Relaxed structures: LiPd

In LiPd, one Pd atom in 16 was replaced by Ni, Ag or Pt. All runs used one cell of 32 atoms, in which the atoms and the lattice relaxed.

Ni substituting for Pd in LiPd (Pm-3m), 1 in 16, relaxed in PBEsol (VASP):
{"group": "Fm-3m", "cell": {"a": 11.723}, "sites": [["Li", "32f", 0.1247, 0.1247, 0.3753], ["Li", "32f", 0.1248, 0.1248, 0.1248], ["Ni", "4b", 0, 0, 0.5], ["Pd", "4a", 0, 0, 0], ["Pd", "8c", 0.25, 0.25, 0.25], ["Pd", "24d", 0, 0.25, 0.25], ["Pd", "24e", 0, 0, 0.2535]]}

Ag substituting for Pd in LiPd (Pm-3m), 1 in 16, relaxed in PBEsol (VASP):
{"group": "Fm-3m", "cell": {"a": 11.789}, "sites": [["Ag", "4b", 0, 0, 0.5], ["Li", "32f", 0.1249, 0.1249, 0.1249], ["Li", "32f", 0.1272, 0.1272, 0.3728], ["Pd", "4a", 0, 0, 0], ["Pd", "8c", 0.25, 0.25, 0.25], ["Pd", "24d", 0, 0.25, 0.25], ["Pd", "24e", 0, 0, 0.2506]]}

Pt substituting for Pd in LiPd (Pm-3m), 1 in 16, relaxed in PBEsol (VASP):
{"group": "Fm-3m", "cell": {"a": 11.748}, "sites": [["Li", "32f", 0.1248, 0.1248, 0.3752], ["Li", "32f", 0.125, 0.125, 0.125], ["Pd", "4a", 0, 0, 0], ["Pd", "8c", 0.25, 0.25, 0.25], ["Pd", "24d", 0, 0.25, 0.25], ["Pd", "24e", 0, 0, 0.2507], ["Pt", "4b", 0, 0, 0.5]]}
